Relaxed structures: ScTaC2

One point defect at a time was put into ScTaC2: Sc vacancy; N interstitial; O interstitial. The perfect cell has 28 atoms. Its lattice was held, and the atoms relaxed.

A neutral Sc vacancy in ScTaC2 (R-3m), 28-atom cell, relaxed in PBEsol (VASP):
{"group": "R-3", "cell": {"a": 8.394, "c": 15.787}, "sites": [["C", "6c", 0, 0, 0.2447], ["C", "18f", 0.045, 0.8081, 0.4208], ["C", "18f", 0.0485, 0.8066, 0.9087], ["Sc", "18f", 0.0505, 0.8074, 0.6664], ["Ta", "3b", 0, 0, 0.5], ["Ta", "18f", 0.0492, 0.8135, 0.1652]]}

A neutral N interstitial in ScTaC2 (R-3m), 28-atom cell, relaxed in PBEsol (VASP):
29
Lattice="-1.5864 4.5794 -5.2624 -3.1727 -3.6635 -5.2624 -4.7591 0.9159 5.2624" pbc="T T T"
C -4.759 0.966 -6.687
Sc -4.85 -0.792 -5.366
Sc -3.168 1.839 -5.258
Sc -6.357 1.852 -5.272
N -3.666 -2.111 -4.393
C -4.758 -2.733 -3.935
C -6.345 0.015 -3.9
C -7.827 2.707 -3.856
C -4.754 2.768 -3.885
C -1.586 2.757 -3.904
C -3.183 0.128 -3.848
Ta -7.926 0.943 -2.651
Ta -1.589 0.93 -2.667
Ta -6.339 3.647 -2.663
Ta -6.411 -1.793 -2.633
Ta -4.767 0.916 -2.648
Ta -3.199 3.63 -2.638
Ta -3.124 -1.769 -2.48
C -7.927 -0.906 -1.519
C -4.768 -0.889 -1.382
C -1.575 -0.887 -1.381
C -6.351 1.834 -1.39
C -3.183 1.867 -1.415
C -4.721 4.578 -1.448
Sc -6.28 5.374 -0.101
Sc -6.431 -0.025 0.016
Sc -3.214 0.015 -0.016
Sc -4.778 2.732 -0.024
C -4.765 0.924 1.366

A neutral O interstitial in ScTaC2 (R-3m), 28-atom cell, relaxed in PBEsol (VASP):
{"group": "R3", "cell": {"a": 8.394, "c": 15.787}, "sites": [["C", "3a", 0, 0, 0.0958], ["C", "3a", 0, 0, 0.6149], ["C", "9b", 0.0479, 0.8102, 0.7724], ["C", "9b", 0.051, 0.8067, 0.2843], ["C", "9b", 0.1434, 0.4297, 0.1056], ["C", "9b", 0.1464, 0.4289, 0.6156], ["O", "3a", 0, 0, 0.1812], ["Sc", "3a", 0, 0, 0.8595], ["Sc", "9b", 0.0456, 0.8089, 0.5265], ["Sc", "9b", 0.1294, 0.4124, 0.8607], ["Ta", "3a", 0, 0, 0.3623], ["Ta", "9b", 0.0489, 0.8048, 0.0231], ["Ta", "9b", 0.1442, 0.4295, 0.3598]]}
